Crystal record: MgCd5Te5Se (Cm)

This crystal was built from CdSe (P63mc) by replacing 83.3% of the Se by Te in an ordered pattern, then replacing 16.7% of the Cd by Mg in an ordered pattern.

How was it computed?
Structure relaxed by PBE in the program VASP. Also run on that structure: the hybrid PBE0@PBE (GPAW). Relaxed separately: the machine-learned potential PET-OMat-S.

Computing times, on virtual CPUs of a shared server
Method | k-points | One run
PBE (VASP) | 3×4×4 | not given
PBE0@PBE (GPAW) | 2×2×2 | 2.3 min on 4 CPUs
PET-OMat-S | n/a | under 1 s on 1 CPU
One run is the wall time to compute the 12-atom cell from scratch, at fixed geometry with those k-points, plus any analysis of its bands, orbitals and charges, which differs between methods.

Spin-orbit coupling is left out of the properties listed below, though the crystal holds Te.

Where are the atoms?
data_MgCd5Te5Se
_symmetry_space_group_name_H-M 'Cm'
_symmetry_Int_Tables_number 8
_cell_length_a 7.978
_cell_length_b 13.839
_cell_length_c 7.555
_cell_angle_alpha 90
_cell_angle_beta 90.05
_cell_angle_gamma 90
loop_
_atom_site_label
_atom_site_fract_x
_atom_site_fract_y
_atom_site_fract_z
Te1 0.6709 0 0.1333
Te2 0.1634 0.164 0.1244
Te3 0.0025 0.336 0.6223
Se1 0.9952 0 0.6211
Mg1 0.6863 0 0.5077
Cd1 0.1592 0.1601 0.5043
Cd2 0.0005 0.3341 0.0009
Cd3 0.9965 0 0.9791

Mg has 1 Se at 2.61 and 3 Te at 2.83 to 2.84 Å.

What does the calculation predict?
Band gap (eV): PBE gives 0.81, PBE0@PBE gives 2.21
Formation energy (eV/atom): PBE gives −0.555, PET-OMat-S gives −0.561
Volume per atom (Å³): PBE gives 34.75, PET-OMat-S gives 34.82
Bulk modulus (GPa): PET-OMat-S gives 36
Harmonic-mean electron mass (m_e): PBE gives 0.082
Harmonic-mean hole mass (m_e): PBE gives 0.22

In PBE the gap is direct in this ordered cell; the valence edge is mainly Te p; the conduction edge is mainly Cd s and Te s.

What is known of its stability?
At 0 K, PET-OMat-S finds no imaginary vibration at the zone centre.